Relaxed structures: Ge4SSeTe2

Biaxial strain was applied to Ge4SSeTe2 in the (010) plane. Positive strain is tensile. Indices refer to the conventional cell of the ordered crystal (Pm). The atoms and the rest of the lattice relaxed, so that the only stress is the imposed one.

Ge4SSeTe2 (Pm), relaxed in AM05 (VASP):
{"group": "Pm", "cell": {"a": 4.19, "b": 4.016, "c": 11.535, "beta": 93.14}, "sites": [["Ge", "1a", 0.0052, 0, 0.987], ["Ge", "1a", 0.0062, 0, 0.504], ["Ge", "1b", 0.4792, 0.5, 0.2381], ["Ge", "1b", 0.5577, 0.5, 0.7592], ["S", "1a", 0.9368, 0, 0.7696], ["Se", "1b", 0.4237, 0.5, 0.009], ["Te", "1a", 0.9469, 0, 0.2604], ["Te", "1b", 0.4764, 0.5, 0.5146]]}

Ge4SSeTe2 (Pm), -0.5% biaxial strain in the (010) plane, relaxed in PBEsol (GPAW):
{"group": "Pm", "cell": {"a": 4.13, "b": 4.013, "c": 11.4, "beta": 92.46}, "sites": [["Ge", "1a", 0, 0, 0.5077], ["Ge", "1a", 0.0039, 0, 0.9872], ["Ge", "1b", 0.4806, 0.5, 0.2396], ["Ge", "1b", 0.5533, 0.5, 0.7595], ["S", "1a", 0.9413, 0, 0.7664], ["Se", "1b", 0.4306, 0.5, 0.0081], ["Te", "1a", 0.9503, 0, 0.26], ["Te", "1b", 0.4719, 0.5, 0.5135]]}

Ge4SSeTe2 (Pm), -1% biaxial strain in the (010) plane, relaxed in PBEsol (GPAW):
{"group": "Pm", "cell": {"a": 4.109, "b": 4.023, "c": 11.342, "beta": 92.46}, "sites": [["Ge", "1a", 0.0033, 0, 0.9874], ["Ge", "1a", 0.999, 0, 0.5089], ["Ge", "1b", 0.4807, 0.5, 0.24], ["Ge", "1b", 0.5529, 0.5, 0.7595], ["S", "1a", 0.9425, 0, 0.7656], ["Se", "1b", 0.4315, 0.5, 0.0078], ["Te", "1a", 0.9509, 0, 0.2599], ["Te", "1b", 0.4712, 0.5, 0.513]]}

Ge4SSeTe2 (Pm), -1.5% biaxial strain in the (010) plane, relaxed in PBEsol (GPAW):
{"group": "Pm", "cell": {"a": 4.089, "b": 4.033, "c": 11.285, "beta": 92.46}, "sites": [["Ge", "1a", 0.0026, 0, 0.9876], ["Ge", "1a", 0.998, 0, 0.51], ["Ge", "1b", 0.4808, 0.5, 0.2404], ["Ge", "1b", 0.5524, 0.5, 0.7595], ["S", "1a", 0.9438, 0, 0.7648], ["Se", "1b", 0.4324, 0.5, 0.0074], ["Te", "1a", 0.9514, 0, 0.2597], ["Te", "1b", 0.4705, 0.5, 0.5125]]}

Ge4SSeTe2 (Pm), -1.5% biaxial strain in the (010) plane, relaxed in AM05 (VASP):
{"group": "Pm", "cell": {"a": 4.127, "b": 4.044, "c": 11.369, "beta": 93.17}, "sites": [["Ge", "1a", 0.003, 0, 0.5076], ["Ge", "1a", 0.0036, 0, 0.9873], ["Ge", "1b", 0.4781, 0.5, 0.2394], ["Ge", "1b", 0.5578, 0.5, 0.7591], ["S", "1a", 0.9409, 0, 0.7669], ["Se", "1b", 0.4257, 0.5, 0.0083], ["Te", "1a", 0.9478, 0, 0.2602], ["Te", "1b", 0.4751, 0.5, 0.5132]]}

Ge4SSeTe2 (Pm), -1.5% biaxial strain in the (010) plane, other dimensions held, relaxed in PBEsol (GPAW):
{"group": "Pm", "cell": {"a": 4.089, "b": 4.004, "c": 11.285, "beta": 92.46}, "sites": [["Ge", "1a", 0.0021, 0, 0.9879], ["Ge", "1a", 0.9977, 0, 0.5106], ["Ge", "1b", 0.4806, 0.5, 0.2404], ["Ge", "1b", 0.5511, 0.5, 0.7594], ["S", "1a", 0.9443, 0, 0.7644], ["Se", "1b", 0.4334, 0.5, 0.0074], ["Te", "1a", 0.952, 0, 0.2598], ["Te", "1b", 0.4708, 0.5, 0.5123]]}
